Relaxed structures: GaN

One point defect at a time was put into GaN: N vacancy; N interstitial; F interstitial. The perfect cell has 36 atoms. Its lattice was held, and the atoms relaxed.

A neutral N vacancy in GaN (P63mc), 36-atom cell, spin-polarized, relaxed in PBE (VASP):
{"group": "R3m", "cell": {"a": 9.657, "c": 15.733}, "sites": [["Ga", "3a", 0, 0, 0.2799], ["Ga", "3a", 0, 0, 0.6114], ["Ga", "3a", 0, 0, 0.9442], ["Ga", "9b", 0.1083, 0.2166, 0.4433], ["Ga", "9b", 0.1108, 0.2217, 0.7776], ["Ga", "9b", 0.1109, 0.2218, 0.1108], ["Ga", "18c", 0.0001, 0.3332, 0.944], ["N", "3a", 0, 0, 0.0697], ["N", "3a", 0, 0, 0.7366], ["N", "9b", 0.1107, 0.2214, 0.5695], ["N", "9b", 0.1108, 0.2216, 0.2372], ["N", "9b", 0.111, 0.2221, 0.9029], ["N", "18c", 0.001, 0.334, 0.0695]]}

A neutral N interstitial in GaN (P63mc), 36-atom cell, spin-polarized, relaxed in PBE (VASP):
37
Lattice="4.8284 -2.7877 5.2444 0 -5.5753 -5.2444 4.8284 2.7877 -5.2444" pbc="T T T"
N 3.173 -3.776 -8.52
N 6.432 -3.675 -8.501
N 7.95 -4.702 -6.004
N 1.615 -4.628 -5.923
N 4.81 -4.646 -5.907
N 3.23 -1.852 -5.916
N 6.507 -1.891 -5.793
N 4.835 1.005 -5.793
Ga 3.217 -3.706 -5.252
Ga 4.862 -0.91 -5.302
Ga 6.43 -3.747 -5.234
N 9.192 -3.985 -3.676
N 4.806 -6.517 -3.279
N 3.283 -3.693 -3.287
N 6.364 -3.727 -3.276
N 8.081 -0.955 -3.257
N 1.662 -0.886 -3.287
N 4.854 -0.915 -3.296
N 0.438 -3.464 -2.822
Ga 7.85 -4.76 -2.613
Ga 4.819 -4.649 -2.643
Ga 6.443 -1.872 -2.638
Ga 3.248 -1.841 -2.624
Ga 4.819 0.94 -2.638
Ga 1.823 -4.69 -2.49
N 4.847 -4.65 -0.678
N 6.429 -1.874 -0.663
N 3.207 -1.866 -0.638
Ga 4.745 -6.553 -0.244
Ga 3.271 -3.734 0.036
Ga 6.446 -3.724 -0.007
Ga 1.621 -0.876 0.036
Ga 4.824 -0.932 -0.022
Ga 8.018 -0.921 0.011
Ga 3.173 -1.885 2.559
Ga 6.43 -1.865 2.601
Ga 4.897 -4.439 2.754

A neutral F interstitial in GaN (P63mc), 36-atom cell, spin-polarized, relaxed in PBE (VASP):
{"group": "R3m", "cell": {"a": 9.657, "c": 15.733}, "sites": [["F", "3a", 0, 0, 0.8868], ["Ga", "9b", 0.1105, 0.221, 0.8367], ["Ga", "9b", 0.1107, 0.2215, 0.1694], ["Ga", "9b", 0.1108, 0.2217, 0.5036], ["Ga", "9b", 0.2177, 0.1088, 0.3387], ["Ga", "9b", 0.2209, 0.1104, 0.0031], ["Ga", "9b", 0.2211, 0.4421, 0.3351], ["N", "9b", 0.0991, 0.5496, 0.6329], ["N", "9b", 0.11, 0.2201, 0.2944], ["N", "9b", 0.1106, 0.5553, 0.2951], ["N", "9b", 0.2178, 0.4355, 0.4578], ["N", "9b", 0.2209, 0.1104, 0.4638], ["N", "9b", 0.2218, 0.1109, 0.1285]]}
